Computed properties of NiRh3Al4 (Im-3m)

NiRh3Al4 was modelled from NiAl (Pm-3m) by replacing 75% of the Ni by Rh in an ordered pattern.

How was it computed?
VASP relaxed the cell in PBEsol, with PBE PAW potentials (Al, Ni, Rh_pv), a 450 eV cutoff, Gaussian smearing of 0.1 eV. A copy was also relaxed with the machine-learned potential PET-OMAD-S.

Computing times, on virtual CPUs of a shared server
Method | k-points | One run
PBEsol (VASP) | 9×9×9 | 64 s on 1 CPU
PET-OMAD-S | n/a | under 1 s on 1 CPU
One run is the wall time to compute the 8-atom cell from scratch, at fixed geometry with those k-points, plus any analysis of its bands, orbitals and charges, which differs between methods.

The properties listed below are for a state with no moment on Ni. The thermal expansion is from quasi-harmonic theory to first order, for the perfect crystal. Against 85 measured crystals, PBEsol's mean coefficient was typically 8% off in insulators and 12% in metals, mostly too low, and one time in ten a quarter off or more. The phonons were computed in supercells, with k-meshes of their own and a smearing of 0.3 eV. The learned potential's expansion is only a rough guide: typically 10% off PBEsol's, and at times a third or more. A metal's electrons add a small part, which the learned potential leaves out. The heat capacity is that of harmonic phonons and any free electrons at the static lattice, with the work of expansion. Against 97 measured crystals, PBEsol's heat capacity was typically 1.5% off, and one time in ten 5% or more.

Where are the atoms?
The crystal is cubic (Im-3m). Its primitive cell in POSCAR format:
NiRh3Al4
1.0
2.953 2.953 2.953
-2.953 2.953 -2.953
-2.953 2.953 2.953
Al Rh Ni
4 3 1
Direct
0.5 0 0
0.5 0.5 0.5
0 0 0.5
0 0.5 0
0 0 0
0 0.5 0.5
0.5 0 0.5
0.5 0.5 0

What is known of its stability?
At 0 K, PBEsol finds no imaginary vibration at the zone centre. Its PBEsol energy of mixing from NiAl and RhAl in the Pm-3m structure is +35 meV/atom.

What does the calculation predict?
Property | PBEsol | PET-OMAD-S
Formation energy (eV/atom) | −0.956 | n/a
Volume per atom (Å³) | 12.88 | 12.83
Mean linear thermal expansion coefficient at 300 K (10⁻⁶/K) | 9.6 | 10.5
Heat capacity at constant pressure at 300 K (J/(K·mol of atoms)) | 23.0 | 22.8

It has no band gap in PBEsol, and the states at the Fermi level are mainly Rh d and Ni d.